Relaxed structures: YGaAl2N4

One point defect at a time was put into YGaAl2N4: N vacancy (next to 1 Al); N vacancy (next to 3 Al and 1 Ga); O interstitial. The perfect cell has 32 atoms. Its lattice was held, and the atoms relaxed.

A neutral N vacancy (next to 1 Al) in YGaAl2N4 (P3m1), 32-atom cell, spin-polarized, relaxed in PBE (VASP):
{"group": "P3m1", "cell": {"a": 6.588, "c": 10.806}, "sites": [["Al", "1a", 0, 0, 0.2599], ["Al", "1a", 0, 0, 0.7376], ["Al", "3d", 0.0015, 0.5007, 0.736], ["Al", "3d", 0.5015, 0.0031, 0.2681], ["Ga", "1b", "1/3", "2/3", 0.5009], ["Ga", "3d", 0.3319, 0.1659, 0.5012], ["N", "1a", 0, 0, 0.4417], ["N", "1b", "1/3", "2/3", 0.2191], ["N", "1b", "1/3", "2/3", 0.6863], ["N", "3d", 0.0034, 0.5017, 0.9121], ["N", "3d", 0.3335, 0.1668, 0.6881], ["N", "3d", 0.3376, 0.1688, 0.213], ["N", "3d", 0.5004, 0.0008, 0.4457], ["Y", "1b", "1/3", "2/3", 0.0059], ["Y", "3d", 0.3226, 0.1613, 0.9957]]}

A neutral N vacancy (next to 3 Al and 1 Ga) in YGaAl2N4 (P3m1), 32-atom cell, spin-polarized, relaxed in PBE (VASP):
{"group": "P3m1", "cell": {"a": 6.588, "c": 10.806}, "sites": [["Al", "1c", "2/3", "1/3", 0.2677], ["Al", "1c", "2/3", "1/3", 0.7356], ["Al", "3d", 0.1652, 0.3305, 0.2696], ["Al", "3d", 0.1745, 0.349, 0.7332], ["Ga", "1a", 0, 0, 0.5201], ["Ga", "3d", 0.5002, 0.0003, 0.4991], ["N", "1a", 0, 0, 0.2153], ["N", "1c", "2/3", "1/3", 0.4448], ["N", "1c", "2/3", "1/3", 0.9095], ["N", "3d", 0.0004, 0.5002, 0.2168], ["N", "3d", 0.1655, 0.3309, 0.4472], ["N", "3d", 0.166, 0.332, 0.9051], ["N", "3d", 0.5009, 0.0018, 0.684], ["Y", "1a", 0, 0, 0.9972], ["Y", "3d", 0.0005, 0.5002, 0.9997]]}

A neutral O interstitial in YGaAl2N4 (P3m1), 32-atom cell, relaxed in PBE (VASP):
33
Lattice="6.5881 0 0 -3.2941 5.7055 0 0 0 10.8064" pbc="T T T"
Y -1.62 4.774 0.011
Y 3.36 1.91 0.093
Y 1.686 4.813 0.095
O 5.688 1.359 1.682
N 0.337 2.094 2.158
N -1.738 4.702 2.383
N 3.165 1.851 2.468
N 1.536 4.659 2.469
Al 4.619 0.76 3.005
Al 1.624 0.89 2.962
Al 3.198 3.747 2.984
Al -0.068 3.81 2.962
N 4.901 0.926 4.849
N 1.574 0.907 4.864
N -0.075 3.762 4.864
N 3.242 3.773 4.869
Ga -0.046 1.875 5.496
Ga 3.234 1.885 5.465
Ga -1.713 4.717 5.487
Ga 1.602 4.709 5.466
N 3.278 1.9 7.42
N 1.636 4.743 7.421
N -0.007 1.899 7.483
N -1.672 4.742 7.455
Al 1.668 0.934 7.969
Al 4.906 0.933 7.955
Al -0.006 3.834 7.97
Al 3.272 3.793 8
N 1.766 0.944 9.833
N 4.906 0.934 9.791
N 0.051 3.918 9.834
N 3.296 3.807 9.894
Y 0.047 1.933 10.579
